Relaxed structures: UGeSe

A uniaxial stress strained UGeSe along [001]. Positive strain is tensile. The atoms and the rest of the lattice relaxed, so that the only stress is the imposed one.

UGeSe (I4/mmm), spin-polarized, relaxed in PBEsol:
{"group": "I4/mmm", "cell": {"a": 3.907, "c": 16.05}, "sites": [["Ge", "4c", 0, 0.5, 0], ["Se", "4e", 0, 0, 0.3192], ["U", "4e", 0, 0, 0.138]]}

UGeSe (I4/mmm), +0.5% uniaxial strain along [001], spin-polarized, relaxed in PBEsol:
{"group": "I4/mmm", "cell": {"a": 3.903, "c": 16.13}, "sites": [["Ge", "4c", 0, 0.5, 0], ["Se", "4e", 0, 0, 0.3189], ["U", "4e", 0, 0, 0.1378]]}

UGeSe (I4/mmm), +1% uniaxial strain along [001], spin-polarized, relaxed in PBEsol:
{"group": "I4/mmm", "cell": {"a": 3.9, "c": 16.21}, "sites": [["Ge", "4c", 0, 0.5, 0], ["Se", "4e", 0, 0, 0.3185], ["U", "4e", 0, 0, 0.1376]]}

UGeSe (I4/mmm), +1.5% uniaxial strain along [001], spin-polarized, relaxed in PBEsol:
{"group": "I4/mmm", "cell": {"a": 3.896, "c": 16.29}, "sites": [["Ge", "4c", 0, 0.5, 0], ["Se", "4e", 0, 0, 0.3181], ["U", "4e", 0, 0, 0.1374]]}

UGeSe (I4/mmm), +1.5% uniaxial strain along [001], other dimensions held, spin-polarized, relaxed in PBEsol:
{"group": "I4/mmm", "cell": {"a": 3.907, "c": 16.29}, "sites": [["Ge", "4c", 0, 0.5, 0], ["Se", "4e", 0, 0, 0.3182], ["U", "4e", 0, 0, 0.1374]]}
